Computed properties of Hf2ZrPtSe7Te (Pm)

Hf2ZrPtSe7Te was derived from Hf2Zr2Se7Te (Pm; itself made from HfSe2 by substitution) by replacing 50% of the Zr by Pt in an ordered pattern.

Method
Structure relaxed by r2SCAN+D3(BJ) in our DFT code. Also run on that structure: the hybrid HSE06+D3(BJ) (our DFT code). Relaxed separately: rVV10 (our DFT code).

Computing times, on virtual CPUs of a shared AMD EPYC server
Method | k-points | One run
r2SCAN+D3(BJ) (our DFT code) | 5×8×3 | 1.8 min on 2 CPUs
r2SCAN+D3(BJ) (GPAW) | 5×8×3 | not given
rVV10 (our DFT code) | 5×8×3 | 2.7 min on 1 CPU
r2SCAN+rVV10 (VASP) | 5×8×3 | not given
HSE06+D3(BJ) (our DFT code) | 5×8×3 | 1.9 min on 8 CPUs
HSE12 (our DFT code) | 5×8×3 | 2 min on 8 CPUs
One run is the wall time to compute the 12-atom cell from scratch, at fixed geometry with those k-points, plus any analysis of its bands, orbitals and charges, which differs between methods.

Spin-orbit coupling is left out of the properties listed below, though the crystal holds Pt and Te. The density of states is a broadened average over interpolated bands, and can be 20% or more from the value at the Fermi level itself.

Structure
data_Hf2ZrPtSe7Te
_symmetry_space_group_name_H-M 'Pm'
_symmetry_Int_Tables_number 6
_cell_length_a 6.418
_cell_length_b 3.772
_cell_length_c 12.327
_cell_angle_alpha 90
_cell_angle_beta 91.47
_cell_angle_gamma 90
loop_
_atom_site_label
_atom_site_fract_x
_atom_site_fract_y
_atom_site_fract_z
Se1 0.1823 0.5 0.1312
Se2 0.8171 0.5 0.886
Se3 0.1627 0.5 0.6333
Se4 0.3267 0 0.3792
Se5 0.6486 0 0.1044
Se6 0.3448 0 0.8721
Se7 0.6764 0 0.6317
Pt1 0.4873 0.5 0.9952
Zr1 0.4956 0.5 0.5075
Te1 0.8243 0.5 0.3523
Hf1 0.0318 0 0.0014
Hf2 0.0026 0 0.5057

Properties
Property | r2SCAN+D3(BJ) | HSE06+D3(BJ) | rVV10
Band gap (eV) | 0.08 | 0.32 | 0.00
Formation energy (eV/atom) | −1.161 | n/a | −0.951
Volume per atom (Å³) | 24.86 | n/a | 25.51
Density of states within 0.4 eV of E_F (states/eV per atom) | n/a | n/a | 0.18

Stability
Its r2SCAN+D3(BJ) energy of mixing from Hf2Zr2Se7Te and Hf2Pt2Se7Te in the Pm structure is +25 meV/atom.